Relaxed structures: AgGaCl3Br

In AgGaCl3Br, every Ag atom was replaced by Li, Na or Cu. Each began in the structure of AgGaCl3Br, and the atoms and the lattice relaxed within its symmetry.

LiGaCl3Br (P1), relaxed in r2SCAN (VASP):
6
Lattice="5.7645 -0.0186 0.0152 -0.0452 5.72 0.0012 -2.7648 -2.8444 5.1024" pbc="T T T"
Li -0.009 5.685 0.036
Cl 1.251 1.591 1.272
Cl 4.473 4.119 1.295
Ga -0.003 2.875 2.534
Br 1.394 -1.463 3.828
Cl -1.281 1.598 3.78

NaGaCl3Br (P1), unstable to distortion according to a learned potential, relaxed in r2SCAN (VASP):
6
Lattice="7.0072 0.1307 0.0515 0.0966 7.2246 0.0315 -3.4323 -3.5954 3.5133" pbc="T T T"
Cl 1.307 2.319 0.268
Cl 5.854 5.074 0.345
Na -0.141 0.076 1.277
Ga 0.114 3.657 1.527
Br 1.362 -2.15 2.774
Cl -1.12 2.333 2.761

CuGaCl3Br (P1), relaxed in r2SCAN (VASP):
6
Lattice="5.5791 -0.0081 0.0261 -0.0336 5.5177 0.0042 -2.674 -2.7455 5.1179" pbc="T T T"
Cu 0.018 -0.004 0.011
Cl 1.267 1.473 1.289
Cl 4.303 4.033 1.311
Ga 0.006 2.768 2.548
Br 1.399 -1.368 3.85
Cl -1.279 1.496 3.807

NaGaCl3Br (P1), held on the lattice of AgGaCl3Br, relaxed in PBEsol (VASP) (doubtful):
6
Lattice="5.8504 -0.0416 0.0298 -0.0681 5.8228 0.0257 -2.7839 -2.8622 5.1385" pbc="T T T"
Na 0.017 -0.015 0.029
Cl 1.419 1.848 1.321
Cl 4.365 3.938 1.384
Ga -0.002 2.931 2.573
Br 1.222 -1.319 3.807
Cl -1.07 1.492 3.82

NaGaCl3Br (P1), held on the lattice of AgGaCl3Br, relaxed in r2SCAN (VASP):
6
Lattice="5.8323 -0.0689 0.0265 -0.0948 5.8632 0.035 -2.765 -2.8611 5.1929" pbc="T T T"
Na 0.035 -0.017 0.035
Cl 1.385 1.849 1.352
Cl 4.351 3.973 1.413
Ga -0.021 2.957 2.605
Br 1.254 -1.359 3.842
Cl -1.12 1.526 3.841
